Crystal record: PdNiSi (P42/mmc)

This crystal was built from IrNiSi (P42/mmc) by replacing Ir by Pd.

The DFT code relaxed the cell in r2SCAN, with the DFT code's soft PAW datasets, plane waves to 500 eV, Gaussian smearing of 0.1 eV. A copy was also relaxed with PBEsol.

Computing times, on virtual CPUs of a shared AMD EPYC server
Method | k-points | One run
r2SCAN | 9×9×6 | 29 s on 1 CPU
PBEsol | 9×9×6 | 24 s on 1 CPU
One run is the wall time to compute the 6-atom cell from scratch, at fixed geometry with those k-points, plus any analysis of its bands, orbitals and charges, which differs between methods.

The properties listed below are for a state with no moment on Ni. The plasma energy is the unscreened one, from the bands' slopes on the Fermi surface, which was sampled on a fine grid of its own, and not on the k-mesh. It is not the plasmon's energy, which is shifted by transitions between bands. Among metals that have been measured, Drude fits to optical data mostly come within 10% of such values for simple and noble metals. They are up to about 40% lower for transition metals and their compounds, and lower still for strongly correlated ones. The mean over directions is a root mean square. The resistivity is only the part that phonons cause in a perfect, ordered crystal, by the Boltzmann equation with harmonic phonons and no thermal expansion. In tests, half of 74 compounds measured 1.1 to 2 times r2SCAN's value, or 1.2 to 2.1 times PBEsol's, in part from their defects. A quarter measured more, carbides often several times as much, and a few about a third less than was computed. The mean over directions is the inverse of the mean conductivity, and is near a polycrystal's value.

{"space_group": "P42/mmc (No. 131)", "abc_angstrom": [3.803, 3.803, 5.741], "angles": [90, 90, 90], "sites": [["Si", "2c", 0, 0.5, 0], ["Ni", "2e", 0, 0, 0.25], ["Pd", "2f", 0.5, 0.5, 0.25]]}

Property | Method and value
Formation energy (eV/atom) | r2SCAN gives −0.447, PBEsol gives −0.499
Volume per atom (Å³) | r2SCAN gives 13.84, PBEsol gives 13.68
Resistivity from phonons at 300 K (mean over directions), in μΩ cm | r2SCAN gives 6.71, PBEsol gives 6.65
Drude plasma energy (mean over directions), in eV | r2SCAN gives 6.36, PBEsol gives 6.24

It has no band gap in r2SCAN.

At 0 K, r2SCAN finds no imaginary vibration in a supercell of 192 atoms.